Computed properties of Sr2CaRhS6 (P21/c)

This crystal was built from Sr2CaIrO6 (P21/c) by replacing O by S, then replacing Ir by Rh.

r2SCAN: meta-GGA DFT (our DFT code), gave the structure
PBEsol: plane-wave DFT (our DFT code), relaxed for itself
PET-OMat-S: machine-learned potential, relaxed for itself
r2SCAN+rVV10: meta-GGA DFT (our DFT code), relaxed for itself

Computing times, on virtual CPUs of a shared AMD EPYC server
Method | k-points | One run
r2SCAN (our DFT code) | 6×4×3 | 86 s on 2 CPUs
PBEsol (our DFT code) | 6×4×3 | 88 s on 1 CPU
SCAN+rVV10 (VASP) | 6×4×3 | not given
r2SCAN+rVV10 (our DFT code) | 6×4×3 | 56 s on 2 CPUs
HSE06 (VASP) | 3×2×2 | not given
PET-OMat-S | n/a | under 1 s on 1 CPU
One run is the wall time to compute the 20-atom cell from scratch, at fixed geometry with those k-points, plus any analysis of its bands, orbitals and charges, which differs between methods.

The formation energy's elemental references include the S8 molecule. The density of states is a broadened average over interpolated bands, and can be 20% or more from the value at the Fermi level itself.

data_Sr2CaRhS6
_symmetry_space_group_name_H-M 'P21/c'
_symmetry_Int_Tables_number 14
_cell_length_a 5.842
_cell_length_b 7.202
_cell_length_c 12.062
_cell_angle_alpha 90
_cell_angle_beta 117.27
_cell_angle_gamma 90
loop_
_atom_site_label
_atom_site_fract_x
_atom_site_fract_y
_atom_site_fract_z
S1 0.751 0.4934 0.2318
S2 0.1331 0.392 0.0134
S3 0.4593 0.834 0.0239
Ca1 0 0 0
Sr1 0.7292 0.0854 0.2459
Rh1 0.5 0 0.5

Property | r2SCAN | PBEsol | PET-OMat-S | r2SCAN+rVV10
Formation energy (eV/atom) | −1.456 | −1.310 | −1.239 | −1.524
Volume per atom (Å³) | 22.55 | 21.63 | 22.81 | 22.20
Bulk modulus (GPa) | 60 | 57 | 55 | n/a
Density of states within 0.4 eV of E_F (states/eV per atom) | 0.44 | 0.55 | n/a | 0.49
Shear modulus (GPa) | 23 | n/a | 22 | n/a
Debye temperature from elasticity (K) | 292 | n/a | 285 | n/a

It has no band gap in r2SCAN, and the states at the Fermi level are mainly S p and Rh d.

At 0 K, PBEsol finds it unstable, with imaginary vibration at the zone centre (down to 92i cm⁻¹).